Computed properties of ScCuSnSe2Te (Cmcm)

The starting structure is a calculated one from the Open Quantum Materials Database.

Method
We optimised the atoms and lattice with plane-wave r2SCAN in our DFT code, keeping the symmetry. We then ran the hybrid HSE06 (our DFT code) on the result. For comparison we relaxed it with PBEsol (our DFT code) and the machine-learned potential PET-OMat-S.

Computing times, on virtual CPUs of a shared AMD EPYC server
Method | k-points | One run
r2SCAN (our DFT code) | 9×9×3 | 1.7 min on 2 CPUs
r2SCAN (GPAW) | 9×9×3 | not given
PBEsol (our DFT code) | 9×9×3 | 2 min on 1 CPU
SCAN+rVV10 (VASP) | 9×9×3 | not given
r2SCAN+SOC (our DFT code) | 9×9×3 | 1.8 min on 6 CPUs
HSE06 (our DFT code) | 9×9×3 | 50 s on 16 CPUs
PET-OMat-S | n/a | under 1 s on 1 CPU
One run is the wall time to compute the 12-atom cell from scratch, at fixed geometry with those k-points, plus any analysis of its bands, orbitals and charges, which differs between methods.

Spin-orbit coupling is left out of the properties listed below, though the crystal holds Te. The density of states is a broadened average over interpolated bands, and can be 20% or more from the value at the Fermi level itself.

Structure
{"space_group": "Cmcm (No. 63)", "abc_angstrom": [3.976, 13.57, 10.701], "angles": [90, 90, 90], "sites": [["Sc", "4a", 0, 0, 0], ["Cu", "4c", 0, 0.533, 0.25], ["Se", "8f", 0, 0.6315, 0.0609], ["Sn", "4c", 0, 0.2124, 0.25], ["Te", "4c", 0, 0.0924, 0.75]]}

Properties
Property | Method and value
Band gap (eV) | r2SCAN gives 0.08, HSE06 gives 0.38, PBEsol gives 0.00
Formation energy (eV/atom) | r2SCAN gives −0.862, PBEsol gives −0.781, PET-OMat-S gives −0.770
Volume per atom (Å³) | r2SCAN gives 24.06, PBEsol gives 22.92, PET-OMat-S gives 24.31
Density of states within 0.4 eV of E_F (states/eV per atom) | PBEsol gives 0.14
Highest phonon at Γ (cm⁻¹) | PBEsol gives 238, PET-OMat-S gives 231

Stability
At 0 K, PBEsol finds almost no stiffness against one strain.